Computed properties of PtAs2O4 (P42/mbc)

PtAs2O4 was built from NiSb2O4 (P42/mbc) by replacing Ni by Pt, then replacing Sb by As.

Structure relaxed by rVV10 in a DFT program. Also run on that structure: the hybrid HSEsol and r2SCAN.

Computing times, on virtual CPUs of a shared Intel Xeon (Granite Rapids) server
Method | k-points | One run
rVV10 | 4×2×2 | 71 s on 2 CPUs
r2SCAN | 4×2×2 | 77 s on 2 CPUs
HSEsol | 2×1×1 | 2.3 min on 2 CPUs
One run is the wall time to compute the 28-atom cell from scratch, at fixed geometry with those k-points, plus any analysis of its bands, orbitals and charges, which differs between methods.

A machine-learned potential finds that this structure, once disturbed, distorts and gains at least 36 meV per atom. Spin-orbit coupling is left out of the properties listed below, though the crystal holds Pt. In r2SCAN, the conduction edge lies off the points of symmetry and was only roughly located, which at times puts the electron mass 10% or more off. In r2SCAN, the valence edge lies off the points of symmetry and was only roughly located, which at times puts the hole mass 10% or more off. The geometry comes from the rVV10 functional, which tends to make lattice constants too large, by up to about 3%.

The crystal is tetragonal, P42/mbc (No. 135), with a = 9.621 Å, c = 5.934 Å. Its sites are O 8h (0.409, 0.112, 0), 8g (0.232, 0.268, 1/4); Pt 4d (0, 1/2, 1/4); As 8h (0.221, 0.152, 0). As has 3 O at 1.85 to 1.86 Å; Pt has 4 O at 2.03 Å.

At 0 K, rVV10 finds it unstable, with imaginary vibration at the zone centre (down to 39i cm⁻¹).

Property | Method and value
Band gap (eV) | rVV10 gives 1.54, HSEsol gives 2.96, r2SCAN gives 1.98
Formation energy (eV/atom) | rVV10 gives −0.869
Volume per atom (Å³) | rVV10 gives 19.61
Harmonic-mean electron mass (m_e) | r2SCAN gives 1.385
Harmonic-mean hole mass (m_e) | r2SCAN gives 7.70
Highest TO phonon at Γ (cm⁻¹) | rVV10 gives 692

In rVV10 the gap is direct; the valence edge is mainly Pt d and O p; the conduction edge is mainly As p.